Relaxed structures: In4TeSSe2

In a sheet of In4TeSSe2, every In atom was replaced by Al or Ga. Each began in the structure of In4TeSSe2, and the atoms and the in-plane lattice relaxed within its symmetry.

A sheet of In4TeSSe2, relaxed in PBEsol:
8
Lattice="6.9639 0 0 0 4.0365 0 0 0 18.584" pbc="T T F"
Te 3.612 2.018 6.491
Se 0.137 0 6.763
In 2.437 0 8.026
In 5.961 2.018 8.019
In 2.48 0 10.799
In 5.921 2.018 10.792
S 3.619 2.018 11.879
Se 0.134 0 12.056

A sheet of Al4TeSSe2, relaxed in PBEsol:
8
Lattice="6.4885 0 0 0 3.7667 0 0 0 18.1611" pbc="T T F"
Te 3.367 1.883 6.481
Se 0.129 0 6.786
Al 2.268 0 7.926
Al 5.562 1.883 7.925
Al 2.328 0 10.5
Al 5.497 1.883 10.496
S 3.368 1.883 11.482
Se 0.125 0 11.644

A sheet of Ga4TeSSe2, relaxed in PBEsol:
8
Lattice="6.5283 0 0 0 3.7848 0 0 0 18.0088" pbc="T T F"
Te 3.385 1.892 6.501
Se 0.131 0 6.771
Ga 2.281 0 7.913
Ga 5.592 1.892 7.912
Ga 2.335 0 10.342
Ga 5.538 1.892 10.342
S 3.393 1.892 11.336
Se 0.125 0 11.494
